Relaxed structures: PNO

In PNO, every P atom was replaced by As or Sb. Each began in the structure of PNO, and the atoms and the lattice relaxed within its symmetry.

PNO (Cc), relaxed in rVV10 (VASP):
{"group": "Cc", "cell": {"a": 6.537, "b": 6.557, "c": 4.638, "beta": 130.63}, "sites": [["N", "4a", 0.3122, 0.1751, 0.2485], ["O", "4a", 0.4236, 0.4349, 0.7524], ["P", "4a", 0.0004, 0.1406, 0.9999]]}

PNO (Cc), relaxed in SCAN+rVV10 (VASP):
{"group": "Cc", "cell": {"a": 6.494, "b": 6.513, "c": 4.587, "beta": 130.6}, "sites": [["N", "4a", 0.3092, 0.1784, 0.2481], ["O", "4a", 0.4269, 0.4378, 0.7526], ["P", "4a", 0.0001, 0.1403, 0]]}

PNO (Cc), relaxed in rev-vdW-DF2 (CP2K):
{"group": "Cc", "cell": {"a": 6.496, "b": 6.515, "c": 4.62, "beta": 130.5}, "sites": [["N", "4a", 0.3147, 0.1722, 0.2481], ["O", "4a", 0.421, 0.4322, 0.7529], ["P", "4a", 0.0005, 0.1408, 0.9997]]}

AsNO (Cc), relaxed in PBEsol (our DFT code):
{"group": "Cc", "cell": {"a": 7.059, "b": 7.091, "c": 4.9, "beta": 132.66}, "sites": [["As", "4a", 0.4996, 0.3584, 0.4998], ["N", "4a", 0.3281, 0.1556, 0.2547], ["O", "4a", 0.4085, 0.4286, 0.7463]]}

AsNO (Cc), relaxed in rVV10 (VASP):
{"group": "Cc", "cell": {"a": 7.089, "b": 7.133, "c": 4.924, "beta": 132.34}, "sites": [["As", "4a", 0.4996, 0.3575, 0.4995], ["N", "4a", 0.3317, 0.1507, 0.2508], ["O", "4a", 0.4049, 0.4229, 0.7505]]}

AsNO (Cc), relaxed in SCAN+rVV10 (VASP):
{"group": "Cc", "cell": {"a": 6.976, "b": 7.025, "c": 4.849, "beta": 132.22}, "sites": [["As", "4a", 0.4995, 0.3576, 0.4998], ["N", "4a", 0.3294, 0.1532, 0.252], ["O", "4a", 0.4073, 0.4263, 0.7489]]}

SbNO (Cc), relaxed in HSE06 (our DFT code):
{"group": "Cc", "cell": {"a": 7.948, "b": 7.858, "c": 5.429, "beta": 132.51}, "sites": [["N", "4a", 0.3201, 0.1579, 0.2569], ["O", "4a", 0.4169, 0.4417, 0.7415], ["Sb", "4a", 0.4992, 0.3557, 0.5024]]}

SbNO (Cc), relaxed in rVV10 (VASP):
{"group": "Cc", "cell": {"a": 7.573, "b": 7.888, "c": 5.146, "beta": 129.0}, "sites": [["N", "4a", 0.1782, 0.3525, 0.5889], ["O", "4a", 0.0869, 0.0778, 0.9393], ["Sb", "4a", 0.4987, 0.3526, 0.0002]]}

SbNO (Cc), relaxed in SCAN+rVV10 (VASP):
{"group": "Cc", "cell": {"a": 7.576, "b": 7.773, "c": 5.129, "beta": 129.84}, "sites": [["N", "4a", 0.1787, 0.3509, 0.5934], ["O", "4a", 0.0858, 0.0738, 0.9332], ["Sb", "4a", 0.4992, 0.3528, 0.0019]]}

AsNO (Cc), held on the lattice of PNO, relaxed in rVV10 (VASP):
{"group": "Cc", "cell": {"a": 6.537, "b": 6.558, "c": 4.637, "beta": 130.63}, "sites": [["As", "4a", 0.0018, 0.1439, 0.0002], ["N", "4a", 0.3486, 0.1301, 0.2447], ["O", "4a", 0.3859, 0.4025, 0.7559]]}

AsNO (Cc), held on the lattice of PNO, relaxed in SCAN+rVV10 (VASP):
{"group": "Cc", "cell": {"a": 6.494, "b": 6.513, "c": 4.586, "beta": 130.57}, "sites": [["As", "4a", 0.0014, 0.1441, 0.0006], ["N", "4a", 0.3442, 0.1345, 0.2439], ["O", "4a", 0.3905, 0.4069, 0.7563]]}
